Relaxed structures: Cu2CdGeTe4

In Cu2CdGeTe4, one Cu atom in 8 was replaced by Co, Ni or Pb. All runs used one cell of 32 atoms, in which the atoms and the lattice relaxed.

Co substituting for Cu in Cu2CdGeTe4 (I-42m), 1 in 8, spin-polarized, relaxed in r2SCAN:
{"group": "I-4", "cell": {"a": 8.761, "c": 24.052}, "sites": [["Cd", "8g", 0.247, 0.7508, 0.3759], ["Co", "2d", 0, 0.5, 0.75], ["Cu", "2a", 0, 0, 0], ["Cu", "2b", 0, 0, 0.5], ["Cu", "2c", 0, 0.5, 0.25], ["Cu", "4e", 0, 0, 0.2512], ["Cu", "4f", 0, 0.5, 0.0006], ["Ge", "8g", 0.2487, 0.7506, 0.6248], ["Te", "8g", 0.0108, 0.25, 0.806], ["Te", "8g", 0.013, 0.7496, 0.5556], ["Te", "8g", 0.0133, 0.2506, 0.3061], ["Te", "8g", 0.0135, 0.7507, 0.0564]]}

Co substituting for Cu in Cu2CdGeTe4 (I-42m), 1 in 8, spin-polarized, relaxed in PBEsol:
{"group": "I-4", "cell": {"a": 8.666, "c": 23.774}, "sites": [["Cd", "8g", 0.2478, 0.7517, 0.3751], ["Co", "2d", 0, 0.5, 0.75], ["Cu", "2a", 0, 0, 0], ["Cu", "2b", 0, 0, 0.5], ["Cu", "2c", 0, 0.5, 0.25], ["Cu", "4e", 0, 0, 0.2503], ["Cu", "4f", 0, 0.5, 0.0007], ["Ge", "8g", 0.247, 0.2505, 0.8745], ["Te", "8g", 0.0076, 0.255, 0.8034], ["Te", "8g", 0.0112, 0.7509, 0.0561], ["Te", "8g", 0.0126, 0.7495, 0.5553], ["Te", "8g", 0.0132, 0.2502, 0.3054]]}

Ni substituting for Cu in Cu2CdGeTe4 (I-42m), 1 in 8, spin-polarized, relaxed in r2SCAN:
{"group": "I-4", "cell": {"a": 8.702, "c": 24.101}, "sites": [["Cd", "8g", 0.2496, 0.7499, 0.3746], ["Cu", "2a", 0, 0, 0], ["Cu", "2b", 0, 0, 0.5], ["Cu", "2c", 0, 0.5, 0.25], ["Cu", "4e", 0, 0, 0.2496], ["Cu", "4f", 0, 0.5, 0.5001], ["Ge", "8g", 0.2465, 0.2498, 0.8746], ["Ni", "2d", 0, 0.5, 0.75], ["Te", "8g", 0.0108, 0.2564, 0.8041], ["Te", "8g", 0.0133, 0.7501, 0.0564], ["Te", "8g", 0.014, 0.75, 0.5566], ["Te", "8g", 0.0155, 0.25, 0.3063]]}

Ni substituting for Cu in Cu2CdGeTe4 (I-42m), 1 in 8, spin-polarized, relaxed in PBEsol:
{"group": "I-4", "cell": {"a": 8.617, "c": 23.957}, "sites": [["Cd", "8g", 0.2492, 0.7498, 0.3745], ["Cu", "2a", 0, 0, 0], ["Cu", "2b", 0, 0, 0.5], ["Cu", "2c", 0, 0.5, 0.25], ["Cu", "4e", 0, 0, 0.2496], ["Cu", "4f", 0, 0.5, 0.5002], ["Ge", "8g", 0.2459, 0.2497, 0.8746], ["Ni", "2d", 0, 0.5, 0.75], ["Te", "8g", 0.0086, 0.2565, 0.8035], ["Te", "8g", 0.0114, 0.75, 0.0558], ["Te", "8g", 0.012, 0.7501, 0.556], ["Te", "8g", 0.0142, 0.2499, 0.3056]]}

Pb substituting for Cu in Cu2CdGeTe4 (I-42m), 1 in 8, relaxed in r2SCAN:
{"group": "I-4", "cell": {"a": 8.875, "c": 24.47}, "sites": [["Cd", "8g", 0.2372, 0.7463, 0.3801], ["Cu", "2a", 0, 0, 0], ["Cu", "2b", 0, 0, 0.5], ["Cu", "2c", 0, 0.5, 0.25], ["Cu", "4e", 0, 0, 0.2543], ["Cu", "4f", 0, 0.5, 0.5048], ["Ge", "8g", 0.2399, 0.2559, 0.3788], ["Pb", "2d", 0, 0.5, 0.75], ["Te", "8g", 0.0109, 0.2523, 0.3063], ["Te", "8g", 0.0117, 0.2134, 0.8192], ["Te", "8g", 0.0128, 0.7443, 0.0513], ["Te", "8g", 0.0137, 0.7531, 0.5563]]}

Pb substituting for Cu in Cu2CdGeTe4 (I-42m), 1 in 8, relaxed in PBEsol:
{"group": "I-4", "cell": {"a": 8.795, "c": 24.239}, "sites": [["Cd", "8g", 0.2377, 0.746, 0.38], ["Cu", "2a", 0, 0, 0], ["Cu", "2b", 0, 0, 0.5], ["Cu", "2c", 0, 0.5, 0.25], ["Cu", "4e", 0, 0, 0.2552], ["Cu", "4f", 0, 0.5, 0.5049], ["Ge", "8g", 0.2398, 0.2556, 0.3788], ["Pb", "2d", 0, 0.5, 0.75], ["Te", "8g", 0.0093, 0.2529, 0.3058], ["Te", "8g", 0.0103, 0.2111, 0.8187], ["Te", "8g", 0.0116, 0.7446, 0.0506], ["Te", "8g", 0.0117, 0.7532, 0.5557]]}
